Relaxed structures: GaAl3AsSb3

In GaAl3AsSb3, every Ga atom was replaced by B or In. Each began in the structure of GaAl3AsSb3, and the atoms and the lattice relaxed within its symmetry.

InAl3AsSb3 (R3m), relaxed in PBE (VASP):
{"group": "R3m", "cell": {"a": 4.388, "c": 43.126}, "sites": [["Al", "3a", 0, 0, 0.2464], ["Al", "3a", 0, 0, 0.5057], ["Al", "3a", 0, 0, 0.9966], ["As", "3a", 0, 0, 0.5635], ["In", "3a", 0, 0, 0.752], ["Sb", "3a", 0, 0, 0.0588], ["Sb", "3a", 0, 0, 0.309], ["Sb", "3a", 0, 0, 0.818]]}

InAl3AsSb3 (R3m), held on the lattice of GaAl3AsSb3, relaxed in PBE (VASP):
{"group": "R3m", "cell": {"a": 4.319, "c": 42.302}, "sites": [["Al", "3a", 0, 0, 0.0036], ["Al", "3a", 0, 0, 0.4942], ["Al", "3a", 0, 0, 0.7539], ["As", "3a", 0, 0, 0.4361], ["In", "3a", 0, 0, 0.2479], ["Sb", "3a", 0, 0, 0.1819], ["Sb", "3a", 0, 0, 0.6911], ["Sb", "3a", 0, 0, 0.9413]]}
